Relaxed structures: Mg2YPd3

In Mg2YPd3, every Pd atom was replaced by Zn or Ag. Each began in the structure of Mg2YPd3, and the atoms and the lattice relaxed within its symmetry.

Mg2YPd3 (P4/mmm), relaxed in LDA (VASP):
{"group": "P4/mmm", "cell": {"a": 3.268, "c": 9.444}, "sites": [["Mg", "2g", 0, 0, 0.345], ["Pd", "1d", 0.5, 0.5, 0.5], ["Pd", "2h", 0.5, 0.5, 0.187], ["Y", "1a", 0, 0, 0]]}

Mg2YPd3 (P4/mmm), relaxed in r2SCAN+SOC (our DFT code):
{"group": "P4/mmm", "cell": {"a": 3.326, "c": 9.607}, "sites": [["Mg", "2g", 0, 0, 0.3454], ["Pd", "1d", 0.5, 0.5, 0.5], ["Pd", "2h", 0.5, 0.5, 0.1879], ["Y", "1a", 0, 0, 0]]}

Mg2YPd3 (P4/mmm), relaxed in OFR2 (VASP):
{"group": "P4/mmm", "cell": {"a": 3.306, "c": 9.527}, "sites": [["Mg", "2g", 0, 0, 0.3453], ["Pd", "1d", 0.5, 0.5, 0.5], ["Pd", "2h", 0.5, 0.5, 0.1876], ["Y", "1a", 0, 0, 0]]}

Mg2YPd3 (P4/mmm), relaxed in HSE12s (our DFT code):
{"group": "P4/mmm", "cell": {"a": 3.295, "c": 9.871}, "sites": [["Mg", "2g", 0, 0, 0.3441], ["Pd", "1d", 0.5, 0.5, 0.5], ["Pd", "2h", 0.5, 0.5, 0.1881], ["Y", "1a", 0, 0, 0]]}

Mg2YPd3 (P4/mmm), relaxed in HSE06 (our DFT code):
{"group": "P4/mmm", "cell": {"a": 3.296, "c": 9.867}, "sites": [["Mg", "2g", 0, 0, 0.344], ["Pd", "1d", 0.5, 0.5, 0.5], ["Pd", "2h", 0.5, 0.5, 0.1877], ["Y", "1a", 0, 0, 0]]}

Mg2YPd3 (P4/mmm), relaxed in optB88-vdW (SIESTA):
{"group": "P4/mmm", "cell": {"a": 3.344, "c": 9.67}, "sites": [["Mg", "2g", 0, 0, 0.3446], ["Pd", "1d", 0.5, 0.5, 0.5], ["Pd", "2h", 0.5, 0.5, 0.1853], ["Y", "1a", 0, 0, 0]]}

Mg2YZn3 (P4/mmm), relaxed in PBEsol (our DFT code):
{"group": "P4/mmm", "cell": {"a": 3.311, "c": 10.175}, "sites": [["Mg", "2g", 0, 0, 0.3427], ["Y", "1a", 0, 0, 0], ["Zn", "1d", 0.5, 0.5, 0.5], ["Zn", "2h", 0.5, 0.5, 0.1901]]}

Mg2YZn3 (P4/mmm), relaxed in LDA (VASP):
{"group": "P4/mmm", "cell": {"a": 3.264, "c": 10.036}, "sites": [["Mg", "2g", 0, 0, 0.3431], ["Y", "1a", 0, 0, 0], ["Zn", "1d", 0.5, 0.5, 0.5], ["Zn", "2h", 0.5, 0.5, 0.1913]]}

Mg2YZn3 (P4/mmm), relaxed in r2SCAN+SOC (our DFT code):
{"group": "P4/mmm", "cell": {"a": 3.332, "c": 10.215}, "sites": [["Mg", "2g", 0, 0, 0.344], ["Y", "1a", 0, 0, 0], ["Zn", "1d", 0.5, 0.5, 0.5], ["Zn", "2h", 0.5, 0.5, 0.1927]]}

Mg2YZn3 (P4/mmm), relaxed in HSE12s (our DFT code):
{"group": "P4/mmm", "cell": {"a": 3.45, "c": 10.009}, "sites": [["Mg", "2g", 0, 0, 0.3441], ["Y", "1a", 0, 0, 0], ["Zn", "1d", 0.5, 0.5, 0.5], ["Zn", "2h", 0.5, 0.5, 0.195]]}

Mg2YZn3 (P4/mmm), relaxed in HSE06 (our DFT code):
{"group": "P4/mmm", "cell": {"a": 3.451, "c": 9.893}, "sites": [["Mg", "2g", 0, 0, 0.3441], ["Y", "1a", 0, 0, 0], ["Zn", "1d", 0.5, 0.5, 0.5], ["Zn", "2h", 0.5, 0.5, 0.196]]}

Mg2YZn3 (P4/mmm), relaxed in optB88-vdW (SIESTA):
{"group": "P4/mmm", "cell": {"a": 3.337, "c": 10.199}, "sites": [["Mg", "2g", 0, 0, 0.3427], ["Y", "1a", 0, 0, 0], ["Zn", "1d", 0.5, 0.5, 0.5], ["Zn", "2h", 0.5, 0.5, 0.1915]]}

Mg2YAg3 (P4/mmm), relaxed in PBEsol (our DFT code):
{"group": "P4/mmm", "cell": {"a": 3.331, "c": 10.505}, "sites": [["Ag", "1d", 0.5, 0.5, 0.5], ["Ag", "2h", 0.5, 0.5, 0.1924], ["Mg", "2g", 0, 0, 0.343], ["Y", "1a", 0, 0, 0]]}

Mg2YAg3 (P4/mmm), relaxed in LDA (VASP):
{"group": "P4/mmm", "cell": {"a": 3.281, "c": 10.395}, "sites": [["Ag", "1d", 0.5, 0.5, 0.5], ["Ag", "2h", 0.5, 0.5, 0.1939], ["Mg", "2g", 0, 0, 0.3434], ["Y", "1a", 0, 0, 0]]}

Mg2YAg3 (P4/mmm), relaxed in r2SCAN+SOC (our DFT code):
{"group": "P4/mmm", "cell": {"a": 3.363, "c": 10.568}, "sites": [["Ag", "1d", 0.5, 0.5, 0.5], ["Ag", "2h", 0.5, 0.5, 0.1934], ["Mg", "2g", 0, 0, 0.3434], ["Y", "1a", 0, 0, 0]]}

Mg2YAg3 (P4/mmm), relaxed in OFR2 (VASP):
{"group": "P4/mmm", "cell": {"a": 3.332, "c": 10.478}, "sites": [["Ag", "1d", 0.5, 0.5, 0.5], ["Ag", "2h", 0.5, 0.5, 0.193], ["Mg", "2g", 0, 0, 0.3438], ["Y", "1a", 0, 0, 0]]}

Mg2YAg3 (P4/mmm), relaxed in HSE12s (our DFT code):
{"group": "P4/mmm", "cell": {"a": 3.434, "c": 10.499}, "sites": [["Ag", "1d", 0.5, 0.5, 0.5], ["Ag", "2h", 0.5, 0.5, 0.193], ["Mg", "2g", 0, 0, 0.3425], ["Y", "1a", 0, 0, 0]]}

Mg2YAg3 (P4/mmm), relaxed in HSE06 (our DFT code):
{"group": "P4/mmm", "cell": {"a": 3.426, "c": 10.46}, "sites": [["Ag", "1d", 0.5, 0.5, 0.5], ["Ag", "2h", 0.5, 0.5, 0.1929], ["Mg", "2g", 0, 0, 0.3426], ["Y", "1a", 0, 0, 0]]}

Mg2YAg3 (P4/mmm), relaxed in optB88-vdW (SIESTA):
{"group": "P4/mmm", "cell": {"a": 3.367, "c": 10.604}, "sites": [["Ag", "1d", 0.5, 0.5, 0.5], ["Ag", "2h", 0.5, 0.5, 0.1909], ["Mg", "2g", 0, 0, 0.3425], ["Y", "1a", 0, 0, 0]]}

Mg2YAg3 (P4/mmm), held on the lattice of Mg2YPd3, relaxed in r2SCAN (our DFT code):
{"group": "P4/mmm", "cell": {"a": 3.327, "c": 9.604}, "sites": [["Ag", "1d", 0.5, 0.5, 0.5], ["Ag", "2h", 0.5, 0.5, 0.1961], ["Mg", "2g", 0, 0, 0.3442], ["Y", "1a", 0, 0, 0]]}

Mg2YAg3 (P4/mmm), held on the lattice of Mg2YPd3, relaxed in PBEsol (our DFT code):
{"group": "P4/mmm", "cell": {"a": 3.308, "c": 9.526}, "sites": [["Ag", "1d", 0.5, 0.5, 0.5], ["Ag", "2h", 0.5, 0.5, 0.1945], ["Mg", "2g", 0, 0, 0.3438], ["Y", "1a", 0, 0, 0]]}

Mg2YAg3 (P4/mmm), held on the lattice of Mg2YPd3, relaxed in LDA (VASP):
{"group": "P4/mmm", "cell": {"a": 3.268, "c": 9.444}, "sites": [["Ag", "1d", 0.5, 0.5, 0.5], ["Ag", "2h", 0.5, 0.5, 0.1956], ["Mg", "2g", 0, 0, 0.3441], ["Y", "1a", 0, 0, 0]]}

Mg2YAg3 (P4/mmm), held on the lattice of Mg2YPd3, relaxed in r2SCAN+SOC (our DFT code):
{"group": "P4/mmm", "cell": {"a": 3.326, "c": 9.607}, "sites": [["Ag", "1d", 0.5, 0.5, 0.5], ["Ag", "2h", 0.5, 0.5, 0.1961], ["Mg", "2g", 0, 0, 0.3442], ["Y", "1a", 0, 0, 0]]}

Mg2YAg3 (P4/mmm), held on the lattice of Mg2YPd3, relaxed in HSE12s (our DFT code):
{"group": "P4/mmm", "cell": {"a": 3.295, "c": 9.871}, "sites": [["Ag", "1d", 0.5, 0.5, 0.5], ["Ag", "2h", 0.5, 0.5, 0.1973], ["Mg", "2g", 0, 0, 0.3439], ["Y", "1a", 0, 0, 0]]}

Mg2YAg3 (P4/mmm), held on the lattice of Mg2YPd3, relaxed in HSE06 (our DFT code):
{"group": "P4/mmm", "cell": {"a": 3.295, "c": 9.867}, "sites": [["Ag", "1d", 0.5, 0.5, 0.5], ["Ag", "2h", 0.5, 0.5, 0.197], ["Mg", "2g", 0, 0, 0.3439], ["Y", "1a", 0, 0, 0]]}

Mg2YAg3 (P4/mmm), held on the lattice of Mg2YPd3, relaxed in optB88-vdW (SIESTA):
{"group": "P4/mmm", "cell": {"a": 3.343, "c": 9.671}, "sites": [["Ag", "1d", 0.5, 0.5, 0.5], ["Ag", "2h", 0.5, 0.5, 0.1923], ["Mg", "2g", 0, 0, 0.3432], ["Y", "1a", 0, 0, 0]]}
